Relaxed structures: Sb2Te3

Sheets with different numbers of (100) layers were taken from layered Sb2Te3, stacked as in the bulk. Each sheet stands free in vacuum, and its atoms and in-plane lattice relaxed.

A sheet of Sb2Te3 (Pnma), 3 layers, relaxed in PBE+D3(BJ) (VASP):
30
Lattice="11.7143 0 0 0 4.2123 0 0 0 30.9584" pbc="T T F"
Te 9.443 3.159 6.104
Te 6.215 1.053 7.123
Sb 11.123 1.053 7.284
Te 1.691 3.159 8.356
Sb 7.643 3.159 8.556
Sb 3.872 1.053 9.34
Te 9.916 1.053 9.851
Te 5.408 3.159 10.736
Sb 0.469 3.159 10.931
Te 2.379 1.053 11.887
Te 8.257 3.159 12.695
Sb 6.38 1.053 13.617
Te 11.172 1.053 13.757
Te 4.185 3.159 14.72
Sb 9.747 3.159 15.244
Sb 1.967 1.053 15.715
Te 7.529 1.053 16.238
Te 0.542 3.159 17.201
Sb 5.334 3.159 17.342
Te 3.457 1.053 18.264
Te 9.335 3.159 19.071
Sb 11.245 1.053 20.028
Te 6.306 1.053 20.222
Te 1.799 3.159 21.108
Sb 7.842 3.159 21.618
Sb 4.071 1.053 22.402
Te 10.023 1.053 22.603
Sb 0.592 3.159 23.674
Te 5.499 3.159 23.836
Te 2.271 1.053 24.855
